Ta3Ga (Cmmm)

This crystal was built from V3Ga (P63/mmc; itself made from Fe3Sn by substitution) by relaxing it anew from a structure of space group Cmmm, then replacing V by Ta.

Structure relaxed by r2SCAN in the program VASP. Relaxed separately: PBE (Quantum ESPRESSO), the machine-learned potential PET-OMat-S and LAK (VASP).

Computing times, on virtual CPUs of a shared server
Method | k-points | One run
r2SCAN (VASP) | 15×15×5 | not given
r2SCAN (GPAW) | 15×15×5 | 1.9 min on 8 CPUs
PBE (Quantum ESPRESSO) | 15×15×5 | not given
LAK (VASP) | 15×15×5 | not given
PET-OMat-S | n/a | under 1 s on 1 CPU
One run is the wall time to compute the 4-atom cell from scratch, at fixed geometry with those k-points, plus any analysis of its bands, orbitals and charges, which differs between methods.

The density of states is a broadened average over interpolated bands, and can be 20% or more from the value at the Fermi level itself. The Fermi velocity is from interpolated bands, which at times puts it 10 to 20% too low.

Orthorhombic, Cmmm (No. 65), with a = 3.485 Å, b = 4.451 Å, c = 8.947 Å
Ta 4l (0, 1/2, 0.239), 2d (0, 0, 1/2)
Ga 2a (0, 0, 0)

At 0 K, PET-OMat-S finds it unstable against strain.

Formation energy (eV/atom): r2SCAN gives −0.105, PBE gives −0.077, PET-OMat-S gives −0.088, LAK gives −0.111
Volume per atom (Å³): r2SCAN gives 17.35, PBE gives 17.55, PET-OMat-S gives 17.60, LAK gives 18.06
Density of states at E_F (states/eV per atom): r2SCAN gives 0.78, PBE gives 0.91, LAK gives 0.72
Mean Fermi velocity (10⁵ m/s): r2SCAN gives 4.5, PBE gives 4.1, LAK gives 4.4

It has no band gap in r2SCAN, and the states at the Fermi level are mainly Ta d.